Relaxed structures: ScSb3Se4Te2

In a sheet of ScSb3Se4Te2, one Sb atom in 6 (site 3 of 3) was replaced by Ge or Cd. All runs used one cell of 20 atoms, in which the atoms and the in-plane lattice relaxed.

Ge substituting for Sb (site 3 of 3) in a sheet of ScSb3Se4Te2, 1 in 6, relaxed in r2SCAN (VASP):
20
Lattice="0 -8.055 0 7.1 4.0275 0 0 0 19.9079" pbc="T T F"
Te 0.041 0 6.528
Te 3.588 -1.961 6.568
Te 7.081 0 6.581
Te 3.588 1.961 6.568
Ge 4.788 0 8.118
Sb 4.782 -4.028 8.183
Sb 1.187 -6.036 8.393
Sb 1.187 -2.019 8.393
Se 2.283 -4.028 10.175
Se 2.289 0 10.184
Se 6.123 -2.013 10.259
Se 6.123 2.013 10.259
Sc 0.108 -4.028 11.87
Sc 0.119 0 11.855
Sb 3.59 -2.007 12.057
Sb 3.59 2.007 12.057
Se 1.238 -6.037 13.313
Se 1.238 -2.018 13.313
Se 4.879 -4.028 13.385
Se 4.882 0 13.396

Ge substituting for Sb (site 3 of 3) in a sheet of ScSb3Se4Te2, 1 in 6, relaxed in PBEsol (VASP):
20
Lattice="0 -7.9597 0 7.0032 3.9799 0 0 0 19.9079" pbc="T T F"
Te 0.038 0 6.531
Te 3.564 -1.916 6.621
Te 6.953 0 6.601
Te 3.564 1.916 6.621
Sb 4.721 -3.98 8.274
Ge 4.729 0 8.278
Sb 1.191 -5.964 8.359
Sb 1.191 -1.996 8.359
Se 2.281 -3.98 10.18
Se 5.99 -1.976 10.238
Se 2.291 0 10.178
Se 5.99 1.976 10.238
Sc 0.105 0 11.832
Sc 0.097 -3.98 11.856
Sb 3.55 -1.982 12.006
Sb 3.55 1.982 12.006
Se 1.182 -5.969 13.272
Se 1.182 -1.991 13.272
Se 4.841 -3.98 13.357
Se 4.841 0 13.376

Cd substituting for Sb (site 3 of 3) in a sheet of ScSb3Se4Te2, 1 in 6, spin-polarized, relaxed in r2SCAN (VASP):
20
Lattice="0 -8.0595 0 7.0975 4.0298 0 0 0 19.9079" pbc="T T F"
Te 7.09 -4.03 6.491
Te 0.007 -4.03 6.614
Te 3.571 -1.97 6.573
Te 3.571 1.97 6.573
Sb 4.721 -4.03 8.145
Sb 1.224 -6.023 8.29
Sb 1.224 -2.037 8.29
Cd 4.787 0 8.407
Se 2.285 -4.03 10.178
Se 2.398 0 10.223
Se 6.058 -1.976 10.273
Se 6.058 1.976 10.273
Sc 0.119 0 11.848
Sc 0.099 -4.03 11.868
Sb 3.607 -2.009 12.029
Sb 3.607 2.009 12.029
Se 1.226 -6.053 13.291
Se 1.226 -2.006 13.291
Se 4.928 -4.03 13.374
Se 4.879 0 13.393

Cd substituting for Sb (site 3 of 3) in a sheet of ScSb3Se4Te2, 1 in 6, spin-polarized, relaxed in PBEsol (VASP):
20
Lattice="0 -7.9151 0 7.0038 3.9575 0 0 0 19.9079" pbc="T T F"
Te 7 -3.958 6.496
Te 3.515 -1.941 6.566
Te 6.989 0 6.587
Te 3.515 1.941 6.566
Sb 4.677 -3.958 8.228
Sb 1.207 -5.921 8.315
Sb 1.207 -1.994 8.315
Cd 4.725 0 8.419
Se 2.291 -3.958 10.186
Se 5.954 -1.953 10.247
Se 2.367 0 10.201
Se 5.954 1.953 10.247
Sc 0.116 0 11.824
Sc 0.101 -3.958 11.853
Sb 3.567 -1.975 12.03
Sb 3.567 1.975 12.03
Se 1.176 -5.944 13.28
Se 1.176 -1.971 13.28
Se 4.895 -3.958 13.381
Se 4.862 0 13.403
